Computed properties of LaAg4In8 (C2/m)

The starting structure is a calculated one from the Alexandria database (agm006076186).

The geometry is from PBEsol (420 eV cutoff) under symmetry constraints. Single-point runs followed with the hybrid HSE03. Values from the machine-learned potential PET-MAD-S 1.6 and the hybrid HSE06 follow a separate relaxation.

Computing times, on virtual CPUs of a shared AMD EPYC server
Method | k-points | One run
PBEsol | 5×5×6 | 1.7 min on 1 CPU
r2SCAN | 5×5×6 | 54 s on 2 CPUs
HSE03 | 5×5×6 | 71 s on 12 CPUs
HSE06 | 5×5×6 | 75 s on 12 CPUs
PET-MAD-S 1.6 | n/a | under 1 s on 1 CPU
One run is the wall time to compute the 13-atom cell from scratch, at fixed geometry with those k-points, plus any analysis of its bands, orbitals and charges, which differs between methods.

The relaxed crystal lies within 0.1 Å of the higher symmetry I4/mmm. In a test of crystals so near a higher symmetry, about one in twenty had stopped over 1 meV per atom short of its minimum. HSE03 tends to make a metal's bands too wide and its moments too large, so a GGA is often nearer to measurement. HSE06 tends to make a metal's bands too wide and its moments too large, so a GGA is often nearer to measurement. HSE03 is the screened hybrid HSE with about the range that was first printed for it, which is shorter than HSE06's. The density of states is a broadened average over interpolated bands, and can be 20% or more from the value at the Fermi level itself. The k-mesh alone can make changes of about 3% in the density of states, so its trend here is hardly resolved.

The crystal is monoclinic (C2/m). Its primitive cell in extended XYZ format, in Å:
13
Lattice="-4.9442 4.9456 -2.9014 -4.9442 -4.9456 -2.9014 -0.0264 0 5.8476" pbc="T T T"
Ag -2.472 -2.473 -1.451
Ag -2.485 2.473 1.473
Ag -2.485 -2.473 1.473
Ag -2.472 2.473 -1.451
In -6.485 0 0.026
In -3.43 0 0.018
In -4.944 -1.527 -2.901
In -4.944 1.527 -2.901
In -2.135 0 2.945
In -7.779 0 -2.9
In -4.957 2.826 0.022
In -4.957 -2.826 0.022
La 0 0 0

Formation energy (eV/atom): PBEsol gives −0.183, PET-MAD-S 1.6 gives −0.226, HSE06 gives −0.209
Bulk modulus (GPa): PBEsol gives 69, PET-MAD-S 1.6 gives 64
Density of states within 0.4 eV of E_F (states/eV per atom): PBEsol gives 0.37, HSE03 gives 0.31, HSE06 gives 0.31
Shear modulus (GPa): PBEsol gives 21, PET-MAD-S 1.6 gives 20

At 0 K, PBEsol finds no imaginary vibration at the zone centre.